Relaxed structures: In4GaAs5

One point defect at a time was put into In4GaAs5: As vacancy (site 4 of 5); In vacancy (site 1 of 4); In vacancy (site 2 of 4). The perfect cell has 30 atoms. Its lattice was held, and the atoms relaxed.

A neutral As vacancy (site 4 of 5) in In4GaAs5 (Cm), 30-atom cell, relaxed in r2SCAN (VASP):
29
Lattice="-6.3911 3.6899 0 6.3911 3.6899 0 -2.1304 -1.23 -17.4108" pbc="T T T"
As -4.268 2.449 -17.289
As -0.013 2.459 -17.289
As 4.269 2.465 -17.268
Ga -2.134 1.226 -16.534
Ga 2.106 1.216 -16.547
Ga -0.005 4.919 -16.534
As 2.063 1.191 -14.056
As -2.158 1.23 -14.047
As -0.014 4.896 -14.047
In -0.077 -0.044 -13.056
In 2.123 3.647 -13.134
In -2.172 3.705 -13.134
As 2.068 3.608 -10.475
As -2.233 3.677 -10.475
As -0.18 -0.104 -10.358
In -4.349 2.388 -9.586
In -0.106 2.42 -9.586
In 4.071 2.351 -9.258
As -4.118 2.448 -6.96
As 0.061 2.59 -6.96
In 2.484 1.434 -6.419
In -1.932 1.056 -6.082
In -0.051 5.179 -6.082
As 2.205 1.273 -3.659
As -2.076 1.236 -3.436
As 0.032 4.963 -3.436
In -2.131 3.747 -2.559
In 2.179 3.661 -2.559
In 0.093 0.054 -2.538

A neutral As vacancy (site 4 of 5) in In4GaAs5 (Cm), 30-atom cell, relaxed in PBEsol (Quantum ESPRESSO):
29
Lattice="-6.3722 3.679 0 6.3722 3.679 0 -2.1241 -1.2263 -17.353" pbc="T T T"
As -4.252 2.44 -17.24
As -0.013 2.456 -17.24
As 4.258 2.458 -17.214
Ga -2.125 1.226 -16.48
Ga 2.103 1.214 -16.5
Ga 0 4.905 -16.48
As -2.147 1.236 -13.992
As 2.059 1.189 -14.007
As -0.004 4.88 -13.992
In 2.13 3.634 -13.073
In -2.16 3.706 -13.073
In -0.075 -0.043 -13.006
As 2.087 3.594 -10.419
As -2.216 3.69 -10.419
As -0.177 -0.102 -10.32
In -4.329 2.388 -9.551
In -0.096 2.415 -9.551
In 4.084 2.358 -9.162
As -4.119 2.446 -6.931
As 0.059 2.568 -6.931
In 2.491 1.438 -6.395
In -1.947 1.018 -6.098
In -0.092 5.163 -6.098
As 2.184 1.261 -3.657
As -2.08 1.225 -3.449
As 0.021 4.944 -3.449
In 2.164 3.646 -2.564
In -2.133 3.73 -2.564
In 0.077 0.044 -2.537

A neutral In vacancy (site 1 of 4) in In4GaAs5 (Cm), 30-atom cell, relaxed in r2SCAN (VASP):
29
Lattice="-6.3911 3.6899 0 6.3911 3.6899 0 -2.1304 -1.23 -17.4108" pbc="T T T"
As -4.264 2.458 -17.207
As 0.006 2.456 -17.199
As 4.261 2.467 -17.199
Ga -2.132 1.251 -16.409
Ga -4.243 4.908 -16.409
Ga -0.014 4.912 -16.42
As -2.132 1.503 -13.958
As -4.025 4.782 -13.958
As -0.219 4.794 -13.966
In -0.001 0.005 -13.226
In 2.134 3.687 -13.226
As -2.132 3.689 -10.878
As 0 0.002 -10.55
As 2.132 3.689 -10.55
In -4.176 2.509 -9.708
In -0.09 2.512 -9.708
In -2.13 6.046 -9.708
As -4.257 2.462 -7.019
As -0.008 2.466 -7.019
As -2.129 6.139 -7.019
In -2.132 1.227 -6.081
In 2.127 1.23 -6.081
In -0.001 4.919 -6.068
As -2.132 1.226 -3.416
As 2.126 1.231 -3.416
As 0.004 4.922 -3.397
In -0.003 0.007 -2.455
In -2.138 3.685 -2.467
In 2.135 3.684 -2.455

A neutral In vacancy (site 1 of 4) in In4GaAs5 (Cm), 30-atom cell, relaxed in PBEsol (Quantum ESPRESSO):
29
Lattice="-6.3722 3.679 0 6.3722 3.679 0 -2.1241 -1.2263 -17.353" pbc="T T T"
As -4.261 2.445 -17.128
As 0.005 2.444 -17.119
As 4.244 2.461 -17.119
Ga -2.13 1.248 -16.324
Ga -4.232 4.889 -16.324
Ga -0.025 4.891 -16.334
As -2.13 1.562 -13.866
As -3.96 4.732 -13.866
As -0.27 4.75 -13.869
In -0.004 0.008 -13.194
In 2.128 3.671 -13.194
As -2.122 3.68 -10.981
As 0.002 0.006 -10.524
As 2.131 3.678 -10.524
In -4.136 2.518 -9.707
In -0.112 2.524 -9.704
In -2.118 5.999 -9.704
As -4.24 2.457 -7.021
As -0.01 2.464 -7.019
As -2.12 6.118 -7.019
In -2.125 1.222 -6.068
In 2.12 1.228 -6.068
In 0.003 4.907 -6.048
As -2.124 1.221 -3.406
As 2.119 1.229 -3.406
As 0.006 4.909 -3.38
In -0.001 0.01 -2.429
In -2.134 3.673 -2.444
In 2.132 3.673 -2.429

A neutral In vacancy (site 2 of 4) in In4GaAs5 (Cm), 30-atom cell, relaxed in r2SCAN (VASP):
29
Lattice="-6.3911 3.6899 0 6.3911 3.6899 0 -2.1304 -1.23 -17.4108" pbc="T T T"
As -4.267 2.453 -17.258
As -0.009 2.458 -17.258
As 4.259 2.459 -17.239
Ga -2.138 1.235 -16.489
Ga 2.116 1.222 -16.495
Ga 0.001 4.911 -16.489
As -2.132 1.233 -14.019
As 2.128 1.229 -14.023
As 0.002 4.917 -14.019
In -0.01 -0.006 -13.043
In -2.132 3.699 -13.036
In 2.138 3.684 -13.036
As -0.233 -0.134 -10.407
As 2.381 3.546 -10.402
As -2.13 3.979 -10.402
In -4.256 2.458 -9.683
In 0 2.465 -9.683
As 4.262 2.461 -7.316
As -4.256 2.46 -7.003
As 0.002 2.464 -7.003
In -2.127 1.133 -6.154
In 2.214 1.278 -6.155
In -0.082 4.972 -6.154
As -2.126 1.221 -3.465
As 2.137 1.234 -3.467
As -0.006 4.928 -3.465
In 0.001 0.001 -2.512
In -2.13 3.689 -2.526
In 2.13 3.691 -2.526

A neutral In vacancy (site 2 of 4) in In4GaAs5 (Cm), 30-atom cell, relaxed in PBEsol (Quantum ESPRESSO):
29
Lattice="-6.3722 3.679 0 6.3722 3.679 0 -2.1241 -1.2263 -17.353" pbc="T T T"
As -4.248 2.448 -17.196
As -0.004 2.455 -17.196
As 4.254 2.456 -17.17
Ga -2.125 1.238 -16.428
Ga 2.113 1.22 -16.441
Ga 0.01 4.899 -16.428
As 2.118 1.223 -13.955
As -2.126 1.234 -13.947
As 0.006 4.9 -13.947
In -0.014 -0.008 -12.963
In -2.127 3.694 -12.956
In 2.136 3.669 -12.956
As -0.292 -0.169 -10.325
As 2.43 3.496 -10.321
As -2.13 4.036 -10.321
In -4.246 2.446 -9.67
In -0.005 2.457 -9.67
As 4.246 2.452 -7.433
As -4.245 2.45 -6.993
As 0 2.456 -6.993
In -2.121 1.099 -6.161
In 2.229 1.287 -6.162
In -0.109 4.972 -6.161
As -2.119 1.212 -3.477
As 2.133 1.231 -3.479
As -0.01 4.917 -3.477
In 0.003 0.002 -2.498
In -2.124 3.675 -2.519
In 2.121 3.681 -2.519
